Computed properties of Ca2BiTaO6 (C2/m)

Ca2BiTaO6 was modelled from Ba2BiTaO6 (Fm-3m) by relaxing it anew from a structure of space group C2/m, then replacing Ba by Ca.

Structure relaxed by PBEsol in the program VASP. Also run on that structure: the hybrid HSE06@PBE (GPAW). Relaxed separately: the machine-learned potential MACE-MPA-0+D3(BJ).

Computing times, on virtual CPUs of a shared Intel Xeon server
Method | k-points | One run
PBEsol (VASP) | 5×5×5 | not given
SCAN (VASP) | 5×5×5 | not given
HSE06@PBE (GPAW) | 3×3×3 | 3 min on 4 CPUs
MACE-MPA-0+D3(BJ) | n/a | under 1 s on 1 CPU
One run is the wall time to compute the 10-atom cell from scratch, at fixed geometry with those k-points, plus any analysis of its bands, orbitals and charges, which differs between methods.

A machine-learned potential finds that this structure, once disturbed, distorts and gains at least 19 meV per atom. Spin-orbit coupling is left out of the properties listed below, though the crystal holds Bi.

Property | Method and value
Band gap (eV) | PBEsol gives 2.25, HSE06@PBE gives 3.51
Formation energy (eV/atom) | PBEsol gives −2.626, MACE-MPA-0+D3(BJ) gives −2.769
Volume per atom (Å³) | PBEsol gives 13.82, MACE-MPA-0+D3(BJ) gives 14.08
Bulk modulus (GPa) | PBEsol gives 142, MACE-MPA-0+D3(BJ) gives 139

In PBEsol the gap is indirect; the valence edge is mainly O p and Bi s; the conduction edge is mainly Ta d and Bi p.

At 0 K, PBEsol finds it unstable, with imaginary vibration at the zone centre (down to 64i cm⁻¹).

The crystal is monoclinic (C2/m). Its primitive cell in POSCAR format:
Ca2BiTaO6
1.0
4.9313 -2.9204 0.0815
4.9313 2.9204 0.0815
-3.2544 0 4.7447
O Ca Ta Bi
6 2 1 1
Direct
0.6588 0.1852 0.1481
0.3412 0.8148 0.8519
0.1852 0.6588 0.1481
0.2791 0.2791 0.6419
0.8148 0.3412 0.8519
0.7209 0.7209 0.3581
0.2469 0.2469 0.2123
0.7531 0.7531 0.7877
0.5 0.5 0
0 0 0.5